Relaxed structures: Ru

In pure Ru, every Ru atom was replaced by Co or Ir. Each began in the structure of Ru, and the atoms and the lattice relaxed within its symmetry.

Ru (R-3m), relaxed in LDA (VASP):
{"group": "R-3m", "cell": {"a": 2.676, "c": 19.096}, "sites": [["Ru", "3a", 0, 0, 0], ["Ru", "6c", 0, 0, 0.2207]]}

Ru (R-3m), relaxed in MS0 (VASP):
{"group": "R-3m", "cell": {"a": 2.692, "c": 19.224}, "sites": [["Ru", "3a", 0, 0, 0], ["Ru", "6c", 0, 0, 0.2207]]}

Ru (R-3m), relaxed in MS2 (VASP):
{"group": "R-3m", "cell": {"a": 2.698, "c": 19.268}, "sites": [["Ru", "3a", 0, 0, 0], ["Ru", "6c", 0, 0, 0.2206]]}

Co (R-3m), spin-polarized, relaxed in LDA (VASP):
{"group": "R-3m", "cell": {"a": 2.428, "c": 17.657}, "sites": [["Co", "3a", 0, 0, 0], ["Co", "6c", 0, 0, 0.2218]]}

Co (R-3m), spin-polarized, relaxed in MS0 (VASP):
{"group": "R-3m", "cell": {"a": 2.48, "c": 18.542}, "sites": [["Co", "3a", 0, 0, 0], ["Co", "6c", 0, 0, 0.224]]}

Co (R-3m), spin-polarized, relaxed in HSE06 (our DFT code) (doubtful: the run may have ended in a false, metastable or unconverged electronic or spin state):
{"group": "R-3m", "cell": {"a": 2.507, "c": 19.4}, "sites": [["Co", "3a", 0, 0, 0], ["Co", "6c", 0, 0, 0.2236]]}

Ir (R-3m), relaxed in MS0 (VASP):
{"group": "R-3m", "cell": {"a": 2.693, "c": 19.786}, "sites": [["Ir", "3a", 0, 0, 0], ["Ir", "6c", 0, 0, 0.223]]}

Ir (R-3m), relaxed in MS2 (VASP):
{"group": "R-3m", "cell": {"a": 2.706, "c": 19.876}, "sites": [["Ir", "3a", 0, 0, 0], ["Ir", "6c", 0, 0, 0.223]]}

Ir (R-3m), relaxed in HSE06 (our DFT code):
{"group": "R-3m", "cell": {"a": 2.702, "c": 19.962}, "sites": [["Ir", "3a", 0, 0, 0], ["Ir", "6c", 0, 0, 0.2238]]}

Ir (R-3m), relaxed in rev-vdW-DF2 (CP2K):
{"group": "R-3m", "cell": {"a": 2.729, "c": 20.022}, "sites": [["Ir", "3a", 0, 0, 0], ["Ir", "6c", 0, 0, 0.2229]]}
